Relaxed structures: Ta5Nb3

Biaxial strain was applied to Ta5Nb3 in the (001) plane. Positive strain is tensile. The atoms and the rest of the lattice relaxed, so that the only stress is the imposed one.

Ta5Nb3 (P4/mmm), relaxed in SOGGA (VASP):
{"group": "P4/mmm", "cell": {"a": 3.274, "c": 13.074}, "sites": [["Nb", "1b", 0, 0, 0.5], ["Nb", "2h", 0.5, 0.5, 0.1251], ["Ta", "1a", 0, 0, 0], ["Ta", "2g", 0, 0, 0.2492], ["Ta", "2h", 0.5, 0.5, 0.3757]]}

Ta5Nb3 (P4/mmm), -0.75% biaxial strain in the (001) plane, relaxed in r2SCAN (VASP):
{"group": "P4/mmm", "cell": {"a": 3.28, "c": 13.344}, "sites": [["Nb", "1b", 0, 0, 0.5], ["Nb", "2h", 0.5, 0.5, 0.125], ["Ta", "1a", 0, 0, 0], ["Ta", "2g", 0, 0, 0.2493], ["Ta", "2h", 0.5, 0.5, 0.3757]]}

Ta5Nb3 (P4/mmm), -0.75% biaxial strain in the (001) plane, relaxed in PBEsol (Quantum ESPRESSO):
{"group": "P4/mmm", "cell": {"a": 3.253, "c": 13.212}, "sites": [["Nb", "1b", 0, 0, 0.5], ["Nb", "2h", 0.5, 0.5, 0.125], ["Ta", "1a", 0, 0, 0], ["Ta", "2g", 0, 0, 0.2494], ["Ta", "2h", 0.5, 0.5, 0.3756]]}

Ta5Nb3 (P4/mmm), -0.75% biaxial strain in the (001) plane, relaxed in SOGGA (VASP):
{"group": "P4/mmm", "cell": {"a": 3.249, "c": 13.195}, "sites": [["Nb", "1b", 0, 0, 0.5], ["Nb", "2h", 0.5, 0.5, 0.1249], ["Ta", "1a", 0, 0, 0], ["Ta", "2g", 0, 0, 0.2493], ["Ta", "2h", 0.5, 0.5, 0.3757]]}

Ta5Nb3 (P4/mmm), +0.75% biaxial strain in the (001) plane, relaxed in r2SCAN (VASP):
{"group": "P4/mmm", "cell": {"a": 3.33, "c": 13.125}, "sites": [["Nb", "1b", 0, 0, 0.5], ["Nb", "2h", 0.5, 0.5, 0.1252], ["Ta", "1a", 0, 0, 0], ["Ta", "2g", 0, 0, 0.2492], ["Ta", "2h", 0.5, 0.5, 0.3758]]}

Ta5Nb3 (P4/mmm), +0.75% biaxial strain in the (001) plane, relaxed in PBEsol (Quantum ESPRESSO):
{"group": "P4/mmm", "cell": {"a": 3.303, "c": 12.983}, "sites": [["Nb", "1b", 0, 0, 0.5], ["Nb", "2h", 0.5, 0.5, 0.1252], ["Ta", "1a", 0, 0, 0], ["Ta", "2g", 0, 0, 0.2492], ["Ta", "2h", 0.5, 0.5, 0.3757]]}

Ta5Nb3 (P4/mmm), +0.75% biaxial strain in the (001) plane, relaxed in SOGGA (VASP):
{"group": "P4/mmm", "cell": {"a": 3.298, "c": 12.972}, "sites": [["Nb", "1b", 0, 0, 0.5], ["Nb", "2h", 0.5, 0.5, 0.1251], ["Ta", "1a", 0, 0, 0], ["Ta", "2g", 0, 0, 0.2491], ["Ta", "2h", 0.5, 0.5, 0.3758]]}

Ta5Nb3 (P4/mmm), +1.5% biaxial strain in the (001) plane, relaxed in r2SCAN (VASP):
{"group": "P4/mmm", "cell": {"a": 3.355, "c": 13.019}, "sites": [["Nb", "1b", 0, 0, 0.5], ["Nb", "2h", 0.5, 0.5, 0.1252], ["Ta", "1a", 0, 0, 0], ["Ta", "2g", 0, 0, 0.2491], ["Ta", "2h", 0.5, 0.5, 0.3758]]}

Ta5Nb3 (P4/mmm), +1.5% biaxial strain in the (001) plane, relaxed in PBEsol (Quantum ESPRESSO):
{"group": "P4/mmm", "cell": {"a": 3.327, "c": 12.879}, "sites": [["Nb", "1b", 0, 0, 0.5], ["Nb", "2h", 0.5, 0.5, 0.1252], ["Ta", "1a", 0, 0, 0], ["Ta", "2g", 0, 0, 0.2491], ["Ta", "2h", 0.5, 0.5, 0.3757]]}

Ta5Nb3 (P4/mmm), +1.5% biaxial strain in the (001) plane, relaxed in SOGGA (VASP):
{"group": "P4/mmm", "cell": {"a": 3.323, "c": 12.872}, "sites": [["Nb", "1b", 0, 0, 0.5], ["Nb", "2h", 0.5, 0.5, 0.1252], ["Ta", "1a", 0, 0, 0], ["Ta", "2g", 0, 0, 0.249], ["Ta", "2h", 0.5, 0.5, 0.3758]]}

Ta5Nb3 (P4/mmm), +1.5% biaxial strain in the (001) plane, other dimensions held, relaxed in r2SCAN (VASP):
{"group": "P4/mmm", "cell": {"a": 3.355, "c": 13.23}, "sites": [["Nb", "1b", 0, 0, 0.5], ["Nb", "2h", 0.5, 0.5, 0.1252], ["Ta", "1a", 0, 0, 0], ["Ta", "2g", 0, 0, 0.2493], ["Ta", "2h", 0.5, 0.5, 0.3757]]}

Ta5Nb3 (P4/mmm), +1.5% biaxial strain in the (001) plane, other dimensions held, relaxed in PBEsol (Quantum ESPRESSO):
{"group": "P4/mmm", "cell": {"a": 3.327, "c": 13.089}, "sites": [["Nb", "1b", 0, 0, 0.5], ["Nb", "2h", 0.5, 0.5, 0.1252], ["Ta", "1a", 0, 0, 0], ["Ta", "2g", 0, 0, 0.2493], ["Ta", "2h", 0.5, 0.5, 0.3757]]}

Ta5Nb3 (P4/mmm), +1.5% biaxial strain in the (001) plane, other dimensions held, relaxed in SOGGA (VASP):
{"group": "P4/mmm", "cell": {"a": 3.323, "c": 13.076}, "sites": [["Nb", "1b", 0, 0, 0.5], ["Nb", "2h", 0.5, 0.5, 0.1252], ["Ta", "1a", 0, 0, 0], ["Ta", "2g", 0, 0, 0.2492], ["Ta", "2h", 0.5, 0.5, 0.3757]]}
